Magnetic moments of Nd3CoB4 (Immm)

The starting structure is that of Sc3IrC4 (C2/m), with Sc replaced by Nd, Ir replaced by Co, and C replaced by B.

Method
VASP relaxed the atoms and the lattice in PBE, with PBE PAW potentials (B, Co, Nd_3), a 520 eV cutoff, Gaussian smearing of 0.1 eV and 5×5×4 k-points along the computed cell's own vectors. The spins are collinear and spin–orbit coupling is left out, so no moment has an orbital part. An atom's moment is the part within a sphere round it, so the atoms' moments needn't add up to the cell's.

Computing times, on virtual CPUs of a shared Intel Xeon server
Method | k-points | Work | Runs | Total CPU time
PBE (VASP) | 5×5×4 | 1 cell of 16 atoms, relaxed | 7 | 1.9 h
A total includes any relaxation, mostly from another method's geometry, and further runs for band edges, spin states, other properties or references, whose cells and meshes can differ.

A machine-learned potential finds that the relaxed structure, once disturbed, distorts and gains about 171 meV per atom or more. The 4f electrons of Nd are frozen in the core, as in Nd³⁺, so no computed moment includes theirs. By Hund's rules the free ion has 3.27 μB, from spin and orbit together, and a crystal's field can lower that. The PBE formation energy is against the pure elements, each relaxed by the same method, and has no fitted corrections. In a test on known compounds, such values lay typically 0.05 eV per atom from measured enthalpies, and over 0.18 in one case of ten. It doesn't show whether the crystal is stable against other compounds.

Structure
The crystal is orthorhombic (Immm). Its 16-atom cell in extended XYZ format, in Å:
16
Lattice="3.1721 -6.7158 0.1898 3.1721 6.7158 0.1898 -1.2447 0 6.2324" pbc="T T T"
B 2.577 1.477 5.921
B 2.577 -1.477 5.921
B 2.523 1.477 0.691
B 2.523 -1.477 0.691
B 1.9 5.238 3.807
B 3.199 -5.238 2.805
B 1.9 -5.238 3.807
B 3.199 5.238 2.805
Co 1.275 0 1.653
Co 3.825 0 4.959
Nd 0.653 0 4.769
Nd 2.55 2.516 3.306
Nd 3.172 4.199 0.19
Nd 2.55 -2.516 3.306
Nd 4.447 0 1.843
Nd 3.172 -4.199 0.19

Spin moments in μB, without the 4f electrons of Nd, in the same order of atoms:
PBE: 0.00 0.00 0.00 0.00 0.00 0.00 0.00 0.00 0.00 0.00 0.00 0.00 0.00 0.00 0.00 0.00

Results
Property | Method and value
Net spin moment of the 16-atom cell, without the 4f electrons of Nd | PBE gives 0.00 μB
Formation energy | PBE gives −0.015 eV/atom
Volume | PBE gives 16.79 Å³ per atom

In PBE the state given has no atom with a moment of 0.1 μB or more, and no gap or one of under 0.1 eV. Its spins started with sizes of 2.5 μB on Co. The crystal was first relaxed from a start with parallel spins, and one other pattern of signs was then tried at that geometry. That ended with much the same moments as the first. An order that wasn't tried may lie lower. The relaxation kept the symmetry of the atoms and their starting spins. Any distortions of under 0.02 Å were then averaged out. The crystal started in the space group C2/m and ended in Immm.